Computed properties of Cs2Ag2TiS4 (C222)

This crystal was derived from K2Ag2TiS4 (C222; itself a constructed crystal) by replacing K by Cs.

r2SCAN: meta-GGA DFT (our DFT code), gave the structure
HSE06: hybrid DFT (our DFT code), relaxed for itself
PBEsol: plane-wave DFT (our DFT code), relaxed for itself
HSE12s+SOC: hybrid DFT (our DFT code), relaxed for itself

Computing times, on virtual CPUs of a shared AMD EPYC server
Method | k-points | One run
r2SCAN (our DFT code) | 5×5×4 | 64 s on 1 CPU
PBEsol (our DFT code) | 5×5×4 | 35 s on 1 CPU
r2SCAN+rVV10 (VASP) | 5×5×4 | not given
HSE06 (our DFT code) | 3×3×3 | 76 s on 1 CPU
HSE12s+SOC (our DFT code) | 3×3×3 | 2.3 min on 4 CPUs
One run is the wall time to compute the 9-atom cell from scratch, at fixed geometry with those k-points, plus any analysis of its bands, orbitals and charges, which differs between methods. Semilocal runs correct the energies, forces and stresses of HSE06 (our DFT code) and HSE12s+SOC (our DFT code) for a coarse k-mesh, and a single run's time leaves them out.

The formation energy's elemental references include the S8 molecule. HSE12s is a refit of the screened hybrid HSE06, with more exact exchange of half the range. The HSE06 k-mesh is coarse, which can put its gap about 0.05 eV off.

Orthorhombic, C222 (No. 21), with a = 6.077 Å, b = 13.880 Å, c = 6.045 Å
S 8l (0.215, 0.5988, 0.214)
Cs 4k (1/4, 1/4, 0.271)
Ti 2b (0, 1/2, 0)
Ag 2a (0, 0, 0), 2c (0, 1/2, 1/2)

At 0 K, r2SCAN finds a vibration that is very soft or unstable, though PBEsol finds no imaginary vibration at the zone centre.

Property | r2SCAN | HSE06 | PBEsol | HSE12s+SOC
Band gap (eV) | 1.85 | 2.52 | 1.49 | 2.56
Formation energy (eV/atom) | −1.213 | −1.147 | −1.058 | n/a
Volume per atom (Å³) | 28.33 | 28.91 | 26.73 | 28.95
Mean static permittivity | n/a | n/a | 9.7 | n/a
Bulk modulus (GPa) | n/a | 22 | 28 | 22
Harmonic-mean electron mass (m_e) | 0.807 | 0.720 | 0.681 | 0.708
Harmonic-mean hole mass (m_e) | 0.86 | 0.81 | 0.82 | 0.82
Mean electronic permittivity | 4.51 | n/a | 5.19 | n/a
Shear modulus (GPa) | n/a | 11 | 16 | 10
Debye temperature from elasticity (K) | n/a | 178 | 209 | 167

In r2SCAN the gap is indirect; the valence edge is mainly S p and Ag d.

A sample of this composition has been made, with a cell that fits P42/mcm (Huang et al., 2001).